Crystal record: Tl2Pd3Se4 (Fmmm)

The starting structure is a calculated one, made by putting other elements into a structure from the Materials Project or the Crystallography Open Database and relaxing it with the learned potential PET-OMat.

Method
The geometry is from r2SCAN (VASP, 450 eV cutoff) under symmetry constraints. Values from the hybrid HSE06 (VASP), PBEsol (GPAW) and the machine-learned potential PET-OMat-S follow a separate relaxation.

Computing times, on virtual CPUs of a shared Intel Xeon server
Method | k-points | One run
r2SCAN (VASP) | 5×5×5 | not given
PBEsol (GPAW) | 5×5×5 | 4.4 min on 2 CPUs
LAK (VASP) | 5×5×5 | not given
HSE06 (VASP) | 2×2×2 | not given
HSEsol (VASP) | 3×3×3 | not given
PET-OMat-S | n/a | under 1 s on 1 CPU
One run is the wall time to compute the 9-atom cell from scratch, at fixed geometry with those k-points, plus any analysis of its bands, orbitals and charges, which differs between methods. Semilocal runs correct the energies, forces and stresses of HSE06 (VASP) for a coarse k-mesh, and a single run's time leaves them out.

Spin-orbit coupling is left out of the properties listed below, though the crystal holds Tl. The HSE06 k-mesh is coarse, which can put its gap about 0.1 eV off.

Structure
The crystal is orthorhombic (Fmmm). Its primitive cell in extended XYZ format, in Å:
9
Lattice="0 5.6674 6.2677 3.13 0 6.2677 3.13 5.6674 0" pbc="T T T"
Se 3.13 1.841 7.91
Se 3.13 9.494 4.625
Se 3.13 9.494 7.91
Se 3.13 1.841 4.625
Pd 0 0 0
Pd 1.565 2.834 0
Pd 1.565 2.834 6.268
Tl 3.13 5.667 4.532
Tl 3.13 5.667 8.003

Stability
At 0 K, PBEsol finds almost no stiffness against one strain.

Properties
Property | r2SCAN | HSE06 | PBEsol | PET-OMat-S
Band gap (eV) | 0.30 | 0.93 | 0.00 | n/a
Formation energy (eV/atom) | −0.441 | −0.527 | −0.335 | −0.385
Volume per atom (Å³) | 24.71 | 25.21 | 22.98 | 26.09
Harmonic-mean electron mass (m_e) | 0.277 | n/a | n/a | n/a
Harmonic-mean hole mass (m_e) | 0.53 | n/a | n/a | n/a
Highest TO phonon at Γ (cm⁻¹) | n/a | n/a | 253 | 241

In r2SCAN the valence edge is mainly Pd d and Se p; the conduction edge is mainly Pd d and Tl p.